Triclinic Sr4HfNb3O12 from first principles

Sr4HfNb3O12 was built from SrHfO3 (Pnma) by replacing 75% of the Hf by Nb in an ordered pattern.

Method
VASP relaxed the cell in PBEsol, with PBE PAW potentials (O, Sr_sv, Nb_sv, Hf_pv), a 520 eV cutoff, Gaussian smearing of 0.1 eV. A copy was also relaxed with the machine-learned potential SevenNet-0.

Computing times, on virtual CPUs of a shared server
Method | k-points | One run
PBEsol (VASP) | 6×4×6 | 4.8 min on 8 CPUs
SevenNet-0 | n/a | under 1 s on 1 CPU
One run is the wall time to compute the 20-atom cell from scratch, at fixed geometry with those k-points, plus any analysis of its bands, orbitals and charges, which differs between methods.

The density of states is a broadened average over interpolated bands, and can be 20% or more from the value at the Fermi level itself.

Structure
The crystal is triclinic (P-1). Its primitive cell in fractional coordinates:
a, b, c = 5.669, 8.095, 5.672 Å; α, β, γ = 90.01°, 90.02°, 90.08°
O 0.2992 0.4822 0.7066
O 0.2066 0.5159 0.2008
O 0.7694 0.0153 0.7681
O 0.7317 0.9824 0.2696
O 0.7008 0.5178 0.2934
O 0.7934 0.4841 0.7992
O 0.2306 0.9847 0.2319
O 0.2683 0.0176 0.7304
O 0.9922 0.2484 0.4639
O 0.5029 0.7486 0.9684
O 0.4971 0.2514 0.0316
O 0.0078 0.7516 0.5361
Sr 0.5135 0.2451 0.498
Sr 0.9858 0.7546 0.9996
Sr 0.0142 0.2454 0.0004
Sr 0.4865 0.7549 0.502
Nb 0 0 0.5
Nb 0.5 0 0
Nb 0.5 0.5 0
Hf 0 0.5 0.5

Properties
Formation energy (eV/atom): PBEsol gives −3.094, SevenNet-0 gives −2.933
Volume per atom (Å³): PBEsol gives 13.02, SevenNet-0 gives 13.64
Bulk modulus (GPa): SevenNet-0 gives 158
Density of states within 0.4 eV of E_F (states/eV per atom): PBEsol gives 0.24

It has no band gap in PBEsol, and the states at the Fermi level are mainly Nb d.

Stability
At 0 K, SevenNet-0 finds no imaginary vibration in a supercell of 80 atoms. Its PBEsol energy of mixing from SrHfO3 and SrNbO3 in the Pnma structure is +18 meV/atom.